Crystal record: Ta2Mn2IrRh3 (Fmmm)

Ta2Mn2IrRh3 was built from TaMnIr2 (P4/mmm) by replacing 75% of the Ir by Rh in an ordered pattern.

The DFT code relaxed the cell in PBEsol, with the DFT code's soft PAW datasets, plane waves to 420 eV, Gaussian smearing of 0.1 eV. A copy was also relaxed with the hybrid HSE06 and the machine-learned potential PET-OMat-S.

Computing times, on virtual CPUs of a shared AMD EPYC server
Method | k-points | One run
PBEsol | 9×9×9 | 1.9 min on 1 CPU
r2SCAN | 9×9×9 | 97 s on 2 CPUs
HSE06 | 7×7×7 | 59 s on 12 CPUs
PET-OMat-S | n/a | under 1 s on 1 CPU
PBEsol+DMFT (w2dynamics) | 8×8×8 | not given
One run is the wall time to compute the 8-atom cell from scratch, at fixed geometry with those k-points, plus any analysis of its bands, orbitals and charges, which differs between methods. DMFT's k-points and times are for primitive cells, which can have fewer atoms, and one run covers its bands and all the iterations of its loop.

The formation energy's elemental references include antiferromagnetic fcc Mn. HSE06 tends to make a metal's bands too wide and its moments too large, so a GGA is often nearer to measurement. Bulk Ta2Mn2IrRh3 was computed with parallel spins. At its relaxed geometry under PBEsol, the lower of two antiparallel starts ends within 15 meV per magnetic atom, so the true order is left open.

The crystal is orthorhombic (Fmmm). Its primitive cell in extended XYZ format, in Å:
8
Lattice="3.8684 0 3.7307 0 3.8677 3.7307 -3.8684 0 3.7307" pbc="T T T"
Mn -1.934 1.934 3.731
Mn 1.934 1.934 3.731
Ta 0 0 0
Ta 0 0 3.731
Rh 0 1.934 1.865
Rh 0 1.934 5.596
Rh 1.934 0 1.865
Ir -1.934 0 1.865

At 0 K, PBEsol finds no imaginary vibration at the zone centre, though r2SCAN in a DFT program finds it unstable, with imaginary vibration at the zone centre (down to 44i cm⁻¹). Its PBEsol energy of mixing from TaMnIr2 and TaMnRh2 in the P4/mmm structure is −3 meV/atom.

Formation energy (eV/atom): PBEsol gives −0.441, PET-OMat-S gives −0.465
Spin moment per atom (μB): PBEsol gives 0.52, HSE06 gives 0.99
Volume per atom (Å³): PBEsol gives 13.95, PET-OMat-S gives 14.63
Bulk modulus (GPa): PBEsol gives 253, PET-OMat-S gives 191

It has no band gap in PBEsol, and the states at the Fermi level are mainly Mn d and Rh d. It has none in HSE06 either. Dynamical mean-field theory (PBEsol+DMFT in w2dynamics; U = 6 eV and J = 0.76 eV on Mn d; U = 4.5 eV and J = 0.67 eV on Rh d) describes the paramagnet at 600 K. Such results depend on U and J. The paramagnet is a bad metal, in which d electrons of Mn scatter too strongly to form quasiparticles, so it has no mass enhancement. It has unscreened d moments of up to 2.5 μB.